Relaxed structures: Cu2HgGeSe2Te2

One point defect at a time was put into Cu2HgGeSe2Te2: Ge vacancy; Se-on-Ge antisite. The perfect cell has 32 atoms. Its lattice was held, and the atoms relaxed.

A neutral Ge vacancy in Cu2HgGeSe2Te2 (Fmm2), 32-atom cell, relaxed in r2SCAN:
{"group": "Imm2", "cell": {"a": 8.516, "b": 16.956, "c": 11.491}, "sites": [["Cu", "8e", 0.2475, 0.1295, 0.0064], ["Cu", "8e", 0.2493, 0.3822, 0.9973], ["Ge", "2b", 0, 0.5, 0.2327], ["Ge", "4d", 0, 0.2486, 0.7335], ["Hg", "2a", 0, 0, 0.7421], ["Hg", "2b", 0, 0.5, 0.7746], ["Hg", "4d", 0, 0.2435, 0.2177], ["Se", "4d", 0, 0.1155, 0.0976], ["Se", "4d", 0, 0.1334, 0.6056], ["Se", "4d", 0, 0.3633, 0.6093], ["Se", "4d", 0, 0.3867, 0.1019], ["Te", "4c", 0.2001, 0, 0.3663], ["Te", "4c", 0.232, 0.5, 0.3835], ["Te", "8e", 0.2417, 0.2528, 0.8768]]}

A neutral Ge vacancy in Cu2HgGeSe2Te2 (Fmm2), 32-atom cell, relaxed in PBEsol:
{"group": "Imm2", "cell": {"a": 8.423, "b": 16.822, "c": 11.436}, "sites": [["Cu", "8e", 0.2466, 0.3714, 0.992], ["Cu", "8e", 0.2497, 0.1179, 0.0037], ["Ge", "2a", 0, 0, 0.7667], ["Ge", "4d", 0, 0.2517, 0.2658], ["Hg", "2a", 0, 0, 0.2339], ["Hg", "2b", 0, 0.5, 0.2612], ["Hg", "4d", 0, 0.2552, 0.7827], ["Se", "4d", 0, 0.1145, 0.9009], ["Se", "4d", 0, 0.1348, 0.3912], ["Se", "4d", 0, 0.3679, 0.3975], ["Se", "4d", 0, 0.3869, 0.8967], ["Te", "4c", 0.1984, 0.5, 0.6353], ["Te", "4c", 0.2352, 0, 0.6145], ["Te", "8e", 0.2439, 0.2481, 0.121]]}

A neutral Se-on-Ge antisite in Cu2HgGeSe2Te2 (Fmm2), 32-atom cell, relaxed in r2SCAN:
{"group": "Imm2", "cell": {"a": 8.516, "b": 16.956, "c": 11.491}, "sites": [["Cu", "8e", 0.2432, 0.3717, 0.494], ["Cu", "8e", 0.2483, 0.3723, 0.0112], ["Ge", "2b", 0, 0.5, 0.2292], ["Ge", "4d", 0, 0.2528, 0.7342], ["Hg", "2a", 0, 0, 0.7408], ["Hg", "2b", 0, 0.5, 0.7433], ["Hg", "4d", 0, 0.2343, 0.2236], ["Se", "2a", 0, 0, 0.248], ["Se", "4d", 0, 0.1208, 0.0744], ["Se", "4d", 0, 0.1373, 0.6093], ["Se", "4d", 0, 0.3667, 0.6041], ["Se", "4d", 0, 0.3831, 0.1093], ["Te", "4c", 0.2303, 0.5, 0.377], ["Te", "4c", 0.2361, 0, 0.3967], ["Te", "8e", 0.242, 0.2539, 0.8737]]}

A neutral Se-on-Ge antisite in Cu2HgGeSe2Te2 (Fmm2), 32-atom cell, relaxed in PBEsol:
{"group": "Imm2", "cell": {"a": 8.423, "b": 16.822, "c": 11.436}, "sites": [["Cu", "8e", 0.2432, 0.1276, 0.5042], ["Cu", "8e", 0.2493, 0.1272, 0.9906], ["Ge", "2a", 0, 0, 0.7688], ["Ge", "4d", 0, 0.2477, 0.2656], ["Hg", "2a", 0, 0, 0.2566], ["Hg", "2b", 0, 0.5, 0.2631], ["Hg", "4d", 0, 0.2596, 0.7757], ["Se", "2b", 0, 0.5, 0.7614], ["Se", "4d", 0, 0.1171, 0.8938], ["Se", "4d", 0, 0.1321, 0.3962], ["Se", "4d", 0, 0.3644, 0.3929], ["Se", "4d", 0, 0.3779, 0.9208], ["Te", "4c", 0.2339, 0, 0.6208], ["Te", "4c", 0.2366, 0.5, 0.6056], ["Te", "8e", 0.2426, 0.247, 0.1236]]}
